Relaxed structures: YNi3Cu2

In YNi3Cu2, one Ni atom in 18 was replaced by Al, Mn or Co. All runs used one cell of 36 atoms, in which the atoms and the lattice relaxed.

YNi3Cu2 (P6/mmm), relaxed in PBEsol:
{"group": "P6/mmm", "cell": {"a": 4.881, "c": 3.91}, "sites": [["Cu", "2c", "1/3", "2/3", 0], ["Ni", "3g", 0, 0.5, 0.5], ["Y", "1a", 0, 0, 0]]}

Al substituting for Ni in YNi3Cu2 (P6/mmm), 1 in 18, relaxed in PBEsol:
{"group": "Cmmm", "cell": {"a": 8.45, "b": 14.743, "c": 7.84}, "sites": [["Al", "2b", 0, 0.5, 0], ["Cu", "8o", 0.1679, 0.5, 0.2529], ["Cu", "16r", 0.1671, 0.1657, 0.2497], ["Ni", "2c", 0, 0.5, 0.5], ["Ni", "4e", 0.25, 0.25, 0], ["Ni", "4f", 0.25, 0.25, 0.5], ["Ni", "4i", 0, 0.1661, 0], ["Ni", "4j", 0, 0.1663, 0.5], ["Ni", "8p", 0.2474, 0.4153, 0], ["Ni", "8q", 0.2494, 0.4162, 0.5], ["Y", "4k", 0, 0, 0.2502], ["Y", "8n", 0, 0.3304, 0.2579]]}

Al substituting for Ni in YNi3Cu2 (P6/mmm), 1 in 18, relaxed in r2SCAN:
{"group": "Cmmm", "cell": {"a": 8.495, "b": 14.831, "c": 7.868}, "sites": [["Al", "2b", 0, 0.5, 0], ["Cu", "8o", 0.1678, 0.5, 0.2531], ["Cu", "16r", 0.167, 0.1657, 0.2497], ["Ni", "2c", 0, 0.5, 0.5], ["Ni", "4e", 0.25, 0.25, 0], ["Ni", "4f", 0.25, 0.25, 0.5], ["Ni", "4i", 0, 0.1658, 0], ["Ni", "4j", 0, 0.1663, 0.5], ["Ni", "8p", 0.2468, 0.4151, 0], ["Ni", "8q", 0.2494, 0.4161, 0.5], ["Y", "4k", 0, 0, 0.2501], ["Y", "8n", 0, 0.3305, 0.2571]]}

Mn substituting for Ni in YNi3Cu2 (P6/mmm), 1 in 18, spin-polarized, relaxed in PBEsol:
{"group": "Cmmm", "cell": {"a": 8.448, "b": 14.704, "c": 7.847}, "sites": [["Cu", "8o", 0.1679, 0.5, 0.2529], ["Cu", "16r", 0.1667, 0.1661, 0.2498], ["Mn", "2b", 0, 0.5, 0], ["Ni", "2c", 0, 0.5, 0.5], ["Ni", "4e", 0.25, 0.25, 0], ["Ni", "4f", 0.25, 0.25, 0.5], ["Ni", "4i", 0, 0.1681, 0], ["Ni", "4j", 0, 0.1669, 0.5], ["Ni", "8p", 0.2469, 0.4158, 0], ["Ni", "8q", 0.2496, 0.0837, 0.5], ["Y", "4k", 0, 0, 0.2501], ["Y", "8n", 0, 0.3316, 0.2559]]}

Mn substituting for Ni in YNi3Cu2 (P6/mmm), 1 in 18, spin-polarized, relaxed in r2SCAN (doubtful):
{"group": "Cmmm", "cell": {"a": 8.515, "b": 14.799, "c": 7.881}, "sites": [["Cu", "8o", 0.1702, 0.5, 0.2536], ["Cu", "16r", 0.1667, 0.1662, 0.2499], ["Mn", "2b", 0, 0.5, 0], ["Ni", "2c", 0, 0.5, 0.5], ["Ni", "4e", 0.25, 0.25, 0], ["Ni", "4f", 0.25, 0.25, 0.5], ["Ni", "4i", 0, 0.1686, 0], ["Ni", "4j", 0, 0.167, 0.5], ["Ni", "8p", 0.2493, 0.084, 0], ["Ni", "8q", 0.2496, 0.0839, 0.5], ["Y", "4k", 0, 0, 0.2511], ["Y", "8n", 0, 0.3313, 0.2574]]}

Co substituting for Ni in YNi3Cu2 (P6/mmm), 1 in 18, spin-polarized, relaxed in PBEsol:
{"group": "Cmmm", "cell": {"a": 8.439, "b": 14.652, "c": 7.828}, "sites": [["Co", "2c", 0, 0.5, 0.5], ["Cu", "8o", 0.1657, 0.5, 0.2492], ["Cu", "16r", 0.1666, 0.1665, 0.2502], ["Ni", "2b", 0, 0.5, 0], ["Ni", "4e", 0.25, 0.25, 0], ["Ni", "4f", 0.25, 0.25, 0.5], ["Ni", "4i", 0, 0.1667, 0], ["Ni", "4j", 0, 0.1665, 0.5], ["Ni", "8p", 0.2496, 0.0833, 0], ["Ni", "8q", 0.2462, 0.4162, 0.5], ["Y", "4k", 0, 0, 0.2509], ["Y", "8n", 0, 0.3331, 0.2499]]}

Co substituting for Ni in YNi3Cu2 (P6/mmm), 1 in 18, spin-polarized, relaxed in r2SCAN (doubtful):
{"group": "Cmmm", "cell": {"a": 8.485, "b": 14.763, "c": 7.868}, "sites": [["Co", "2c", 0, 0.5, 0.5], ["Cu", "8o", 0.168, 0.5, 0.2479], ["Cu", "16r", 0.1666, 0.1663, 0.2502], ["Ni", "2b", 0, 0.5, 0], ["Ni", "4e", 0.25, 0.25, 0], ["Ni", "4f", 0.25, 0.25, 0.5], ["Ni", "4i", 0, 0.1667, 0], ["Ni", "4j", 0, 0.1649, 0.5], ["Ni", "8p", 0.2498, 0.4163, 0], ["Ni", "8q", 0.2449, 0.4156, 0.5], ["Y", "4k", 0, 0, 0.2503], ["Y", "8n", 0, 0.3327, 0.2477]]}
